Relaxed structures from a DFT study of Se on C's site in SiC (F-43m)

They can include metastable forms, forms that only their symmetry keeps from distorting, and reference structures, such as a clean host or a free molecule. Many lattices were held, and may come from another functional.

A supercell with the defect (31 C, 1 Se and 32 Si atoms, charge +2), relaxed in r2SCAN:
64
Lattice="0 8.7081 0 -8.7081 0 0 0 0 8.7081" pbc="T T T"
Si -4.337 0 -0.001
Si -2.194 2.179 -0.001
Si -0.001 4.372 -0.001
Si -6.53 6.515 -0.001
Se -7.619 1.089 1.089
C -3.265 1.089 1.089
C -5.409 3.3 1.091
C -1.122 3.3 1.086
C -7.619 5.444 1.089
C -3.265 5.443 1.089
C -5.409 7.587 1.086
C -1.122 7.587 1.091
Si -2.194 0 2.178
Si -4.337 2.179 2.178
Si -6.53 4.372 2.178
Si -2.204 4.382 2.185
Si -4.327 6.505 2.185
Si -0.001 6.515 2.178
Si -0.199 2.377 2.376
Si -6.332 8.51 2.376
C -5.409 1.092 3.299
C -1.122 1.087 3.299
C -7.617 3.3 3.299
C -3.268 3.27 3.269
C -5.439 5.441 3.269
C -1.092 5.446 3.269
C -7.622 7.587 3.299
C -3.263 7.617 3.269
Si -0.001 0 4.371
Si -6.53 2.179 4.371
Si -2.204 2.186 4.381
Si -4.351 4.358 4.357
Si -0.008 4.382 4.381
Si -6.523 6.505 4.381
Si -2.18 6.529 4.357
Si -4.327 8.701 4.381
C -7.619 1.089 5.443
C -3.265 1.089 5.443
C -5.439 3.27 5.44
C -1.092 3.27 5.445
C -7.62 5.443 5.443
C -3.265 5.444 5.443
C -5.439 7.617 5.445
C -1.092 7.617 5.44
Si -6.53 0 6.514
Si -4.327 2.186 6.504
Si -0.001 2.179 6.514
Si -6.523 4.382 6.504
Si -2.18 4.358 6.528
Si -4.351 6.529 6.528
Si -0.008 6.505 6.504
Si -2.204 8.701 6.504
C -5.409 1.087 7.586
C -1.122 1.092 7.586
C -7.622 3.3 7.586
C -3.263 3.27 7.616
C -5.439 5.446 7.616
C -1.092 5.441 7.616
C -7.617 7.587 7.586
C -3.268 7.617 7.616
Si -6.332 2.377 8.509
Si -0.199 8.51 8.509
Si -4.327 4.382 8.7
Si -2.204 6.505 8.7

A supercell with the defect (107 C, 1 Se and 108 Si atoms, charge +2), relaxed in r2SCAN:
216
Lattice="0 13.0622 0 -13.0622 0 0 0 0 13.0622" pbc="T T T"
Si -8.681 -0.001 -0.001
Si -2.204 2.178 -0.001
Si -0.001 4.382 -0.001
Si -10.884 10.858 -0.001
Se -11.973 1.089 1.088
C -7.613 1.089 1.089
C -3.272 1.088 1.089
C -9.758 3.304 1.089
C -5.443 3.268 1.089
C -1.127 3.304 1.088
C -11.974 5.449 1.089
C -7.603 5.459 1.092
C -3.282 5.459 1.085
C -9.794 7.62 1.089
C -5.443 7.62 1.089
C -1.091 7.619 1.089
C -11.974 9.79 1.089
C -7.604 9.78 1.085
C -3.282 9.78 1.093
C -9.759 11.935 1.088
C -1.127 11.935 1.09
C -5.443 11.971 1.089
Si -2.205 -0.001 2.178
Si -8.681 2.178 2.178
Si -4.362 2.181 2.181
Si -10.884 4.382 2.178
Si -6.525 4.36 2.18
Si -2.22 4.397 2.186
Si -8.702 6.537 2.18
Si -4.363 6.54 2.18
Si -0.004 6.539 2.181
Si -10.881 8.7 2.181
Si -6.522 8.7 2.18
Si -2.183 8.702 2.18
Si -8.665 10.843 2.186
Si -4.36 10.879 2.18
Si -0.001 10.857 2.178
Si -6.523 13.058 2.181
Si -0.206 2.383 2.383
Si -10.679 12.856 2.383
C -9.759 1.089 3.304
C -5.443 1.088 3.269
C -1.127 1.087 3.304
C -11.973 3.304 3.304
C -7.617 3.268 3.268
C -3.274 3.271 3.272
C -9.794 5.445 3.268
C -5.443 5.446 3.269
C -1.094 5.451 3.271
C -11.974 7.619 3.269
C -7.616 7.619 3.269
C -3.269 7.62 3.269
C -9.791 9.788 3.272
C -5.442 9.793 3.269
C -1.091 9.794 3.268
C -11.975 11.935 3.304
C -7.611 11.968 3.271
C -3.269 11.971 3.268
Si -0.001 -0.001 4.382
Si -10.884 2.178 4.381
Si -6.525 2.18 4.36
Si -2.22 2.186 4.397
Si -8.704 4.358 4.358
Si -4.362 4.363 4.363
Si -0.009 4.397 4.397
Si -10.882 6.537 4.36
Si -6.53 6.532 4.358
Si -2.186 6.539 4.363
Si -8.699 8.7 4.363
Si -4.355 8.707 4.359
Si -0.003 8.702 4.36
Si -10.876 10.842 4.397
Si -6.523 10.877 4.363
Si -2.181 10.881 4.358
Si -8.665 13.053 4.397
Si -4.36 13.059 4.36
C -11.974 1.088 5.449
C -9.794 3.268 5.445
C -5.443 3.268 5.446
C -7.619 5.443 5.443
C -3.269 5.445 5.446
C -9.794 7.619 5.446
C -5.443 7.619 5.444
C -1.092 7.62 5.446
C -7.617 9.794 5.446
C -3.266 9.796 5.444
C -5.442 11.97 5.446
C -1.091 11.971 5.446
C -7.604 1.092 5.459
C -3.282 1.084 5.459
C -1.094 3.271 5.451
C -11.97 5.459 5.459
C -11.978 9.78 5.459
C -9.791 11.968 5.451
Si -8.702 2.18 6.537
Si -4.363 2.181 6.54
Si -0.004 2.181 6.539
Si -10.882 4.36 6.537
Si -6.53 4.359 6.532
Si -2.186 4.363 6.539
Si -8.703 6.532 6.532
Si -4.357 6.534 6.534
Si -0.003 6.54 6.54
Si -10.882 8.7 6.54
Si -6.528 8.706 6.534
Si -2.182 8.707 6.532
Si -8.699 10.877 6.539
Si -4.355 10.881 6.532
Si -0.003 10.879 6.537
Si -10.881 13.058 6.539
Si -6.522 13.059 6.54
Si -2.183 13.059 6.537
C -9.794 1.088 7.62
C -5.443 1.088 7.62
C -1.091 1.088 7.62
C -11.974 3.268 7.62
C -7.616 3.269 7.619
C -3.269 3.268 7.62
C -9.794 5.446 7.619
C -5.443 5.444 7.62
C -1.092 5.446 7.62
C -11.974 7.62 7.62
C -7.618 7.62 7.62
C -3.267 7.619 7.62
C -9.794 9.793 7.62
C -5.443 9.795 7.62
C -1.092 9.793 7.619
C -11.974 11.971 7.62
C -7.616 11.971 7.62
C -3.269 11.97 7.619
Si -10.881 2.181 8.7
Si -6.522 2.181 8.699
Si -2.183 2.18 8.702
Si -8.699 4.363 8.7
Si -4.355 4.359 8.707
Si -0.003 4.36 8.702
Si -10.881 6.54 8.699
Si -6.528 6.534 8.705
Si -2.181 6.532 8.707
Si -8.703 8.707 8.707
Si -4.357 8.706 8.705
Si -0.003 8.7 8.7
Si -10.882 10.879 8.702
Si -6.53 10.881 8.707
Si -2.186 10.877 8.7
Si -8.702 13.059 8.702
Si -4.363 13.059 8.7
Si -0.004 13.058 8.7
C -11.974 1.089 9.79
C -7.603 1.085 9.78
C -3.282 1.092 9.781
C -9.791 3.272 9.788
C -5.442 3.269 9.793
C -1.091 3.268 9.794
C -7.617 5.446 9.794
C -3.266 5.443 9.796
C -11.978 5.459 9.78
C -9.794 7.62 9.793
C -5.443 7.62 9.795
C -1.092 7.619 9.794
C -11.97 9.78 9.781
C -7.619 9.796 9.796
C -3.269 9.794 9.794
C -9.794 11.971 9.794
C -5.443 11.971 9.794
C -1.094 11.968 9.789
Si -8.665 2.187 10.842
Si -10.875 4.397 10.842
Si -0.009 10.843 10.842
Si -2.22 13.053 10.842
Si -10.884 -0.001 10.858
Si -4.36 2.18 10.879
Si -0.001 2.178 10.858
Si -6.523 4.363 10.876
Si -2.18 4.358 10.881
Si -8.699 6.54 10.876
Si -4.355 6.532 10.88
Si -0.003 6.537 10.879
Si -10.882 8.702 10.879
Si -6.53 8.707 10.88
Si -2.186 8.7 10.876
Si -8.704 10.882 10.881
Si -4.362 10.877 10.876
Si -6.525 13.059 10.879
C -9.758 1.088 11.935
C -1.127 1.089 11.936
C -11.974 3.304 11.935
C -11.973 11.935 11.936
C -5.443 1.088 11.971
C -7.611 3.272 11.968
C -3.268 3.268 11.971
C -5.442 5.446 11.971
C -1.091 5.445 11.971
C -9.791 5.451 11.968
C -11.974 7.62 11.971
C -7.616 7.62 11.971
C -3.269 7.619 11.971
C -9.794 9.794 11.971
C -5.443 9.793 11.971
C -1.094 9.788 11.968
C -7.617 11.971 11.971
C -3.274 11.968 11.968
Si -10.678 2.384 12.855
Si -0.206 12.856 12.857
Si -6.523 2.181 13.058
Si -8.665 4.397 13.052
Si -4.36 4.36 13.059
Si -10.881 6.539 13.058
Si -6.522 6.54 13.059
Si -2.183 6.537 13.059
Si -8.702 8.702 13.059
Si -4.363 8.7 13.059
Si -0.004 8.7 13.058
Si -2.22 10.842 13.053
Si -6.525 10.879 13.059
Si -4.362 13.058 13.058

A supercell with the defect (31 C, 1 Se and 32 Si atoms, charge +2), relaxed in HSE06 with r2SCAN's correction to the forces for the k-mesh:
64
Lattice="0 8.6873 0 -8.6873 0 0 0 0 8.6873" pbc="T T T"
Se -7.603 1.084 1.087
C -3.259 1.085 1.087
C -5.397 3.29 1.09
C -1.12 3.29 1.084
C -7.602 5.429 1.087
C -3.259 5.429 1.087
C -5.397 7.567 1.084
C -1.12 7.567 1.09
Si -2.188 0 2.171
Si -4.326 2.173 2.172
Si -6.514 4.361 2.172
Si -2.198 4.372 2.179
Si -4.315 6.489 2.179
Si 0 6.5 2.171
Si -0.199 2.373 2.371
Si -6.314 8.488 2.371
C -5.397 1.088 3.292
C -1.12 1.082 3.292
C -7.599 3.29 3.292
C -3.261 3.26 3.262
C -5.427 5.426 3.262
C -1.09 5.431 3.262
C -7.605 7.567 3.292
C -3.256 7.597 3.262
Si -4.34 4.348 4.346
Si -2.174 6.513 4.346
Si 0 0 4.359
Si -6.514 2.173 4.36
Si -2.198 2.181 4.37
Si -0.007 4.372 4.37
Si -6.506 6.489 4.37
Si -4.315 8.68 4.37
C -7.602 1.085 5.431
C -3.259 1.085 5.431
C -5.427 3.26 5.428
C -1.09 3.26 5.433
C -7.602 5.429 5.431
C -3.259 5.429 5.43
C -5.427 7.597 5.433
C -1.09 7.597 5.428
Si -6.514 0 6.498
Si -4.316 2.181 6.487
Si 0 2.173 6.498
Si -2.174 4.348 6.512
Si -6.507 4.372 6.487
Si -4.34 6.513 6.512
Si -0.007 6.489 6.487
Si -2.198 8.68 6.487
C -5.397 1.082 7.569
C -1.12 1.088 7.569
C -7.606 3.29 7.569
C -3.257 3.26 7.599
C -5.427 5.431 7.599
C -1.09 5.426 7.599
C -7.599 7.567 7.569
C -3.261 7.597 7.599
Si -6.315 2.373 8.487
Si -0.199 8.488 8.486
Si -4.326 0 8.686
Si -2.188 2.173 8.686
Si -4.316 4.372 8.678
Si 0 4.361 8.686
Si -6.514 6.499 8.686
Si -2.198 6.489 8.678

A supercell with the defect (31 C, 1 Se and 32 Si atoms, charge +2), relaxed in PBEsol with r2SCAN's correction to the forces for the k-mesh:
64
Lattice="0 8.7165 0 -8.7165 0 0 0 0 8.7165" pbc="T T T"
Se -7.627 1.089 1.09
C -3.27 1.089 1.09
C -5.414 3.302 1.095
C -1.125 3.302 1.086
C -7.628 5.447 1.09
C -3.27 5.447 1.091
C -5.414 7.592 1.086
C -1.125 7.591 1.096
Si -2.195 0 2.179
Si -4.34 2.181 2.179
Si -6.536 4.376 2.179
Si -2.205 4.386 2.187
Si -4.33 6.511 2.187
Si 0 6.521 2.179
Si -0.203 2.383 2.382
Si -6.334 8.514 2.382
C -5.414 1.093 3.304
C -1.125 1.083 3.304
C -7.623 3.302 3.304
C -3.272 3.271 3.273
C -5.446 5.445 3.273
C -1.094 5.449 3.273
C -7.633 7.591 3.304
C -3.268 7.623 3.273
Si 0 0 4.374
Si -6.536 2.181 4.374
Si -2.206 2.188 4.385
Si -4.354 4.362 4.36
Si -0.007 4.386 4.385
Si -6.528 6.511 4.385
Si -2.181 6.535 4.36
Si -4.33 8.709 4.385
C -7.628 1.089 5.449
C -3.27 1.089 5.449
C -5.445 3.271 5.446
C -7.628 5.447 5.449
C -3.27 5.447 5.449
C -1.094 7.623 5.447
C -1.094 3.271 5.451
C -5.446 7.623 5.451
Si -6.536 0 6.52
Si -4.33 2.189 6.509
Si 0 2.181 6.52
Si -6.528 4.387 6.509
Si -2.181 4.362 6.533
Si -4.354 6.535 6.533
Si -0.007 6.511 6.509
Si -2.205 8.709 6.509
C -5.414 1.084 7.593
C -1.125 1.093 7.593
C -7.633 3.302 7.593
C -3.267 3.271 7.625
C -5.445 5.449 7.625
C -1.094 5.445 7.625
C -7.623 7.592 7.593
C -3.272 7.623 7.625
Si -6.332 2.384 8.512
Si -0.203 8.514 8.513
Si -4.34 0 8.715
Si -2.195 2.181 8.715
Si -4.33 4.387 8.707
Si 0 4.376 8.715
Si -6.536 6.522 8.715
Si -2.206 6.511 8.707
